Crystal record: YTaBr3Cl5 (P1)

YTaBr3Cl5 was modelled from LuTaCl8 (P2; itself made from HfCl4 by substitution) by replacing Lu by Y, then replacing 37.5% of the Cl by Br in an ordered pattern.

Method
VASP relaxed the cell in PBE+D3(BJ), with PBE PAW potentials (Cl, Br, Y_sv, Ta_pv), a 450 eV cutoff, Gaussian smearing of 0.02 eV. That geometry also served for the hybrid HSE06@PBE (GPAW). A copy was also relaxed with the machine-learned potential SevenNet-l3i5+D3(BJ).

Computing times, on virtual CPUs of a shared server
Method | k-points | One run
PBE+D3(BJ) (VASP) | 4×3×4 | not given
r2SCAN (GPAW) | 4×3×4 | 13 min on 8 CPUs
HSE06@PBE (GPAW) | 2×2×2 | 97 s on 2 CPUs
SevenNet-l3i5+D3(BJ) | n/a | under 1 s on 1 CPU
One run is the wall time to compute the 10-atom cell from scratch, at fixed geometry with those k-points, plus any analysis of its bands, orbitals and charges, which differs between methods.

The formation energy's elemental references include the Br2 molecule.

Structure
The crystal is triclinic (P1). Its primitive cell in extended XYZ format, in Å:
10
Lattice="6.3139 0.0353 0.3539 0.042 7.6678 0.0095 -1.7053 -0.0027 6.1106" pbc="T T T"
Cl 1.448 4.516 1.818
Cl 3.217 4.499 4.661
Cl 3.156 1.142 4.693
Cl 1.401 1.149 1.813
Cl 0.308 2.946 4.513
Br 4.596 6.749 1.551
Br 0.047 6.805 4.94
Br 4.426 2.853 1.869
Y -0.814 5.176 3.098
Ta 2.312 2.649 3.235

Stability
At 0 K, SevenNet-l3i5+D3(BJ) finds no imaginary vibration in a supercell of 80 atoms.

Properties
Property | PBE+D3(BJ) | HSE06@PBE | SevenNet-l3i5+D3(BJ)
Band gap (eV) | 1.41 | 2.77 | n/a
Formation energy (eV/atom) | −1.662 | n/a | −1.669
Volume per atom (Å³) | 30.05 | n/a | 30.43
Bulk modulus (GPa) | n/a | n/a | 11

In PBE+D3(BJ) the gap is indirect; the valence edge is mainly Br p; the conduction edge is mainly Ta d. LDA in the program GPAW disagrees on the volume per atom, giving 27.32 Å³. Local-orbital LDA in the program SIESTA has no result, as it relaxes the crystal to another structure.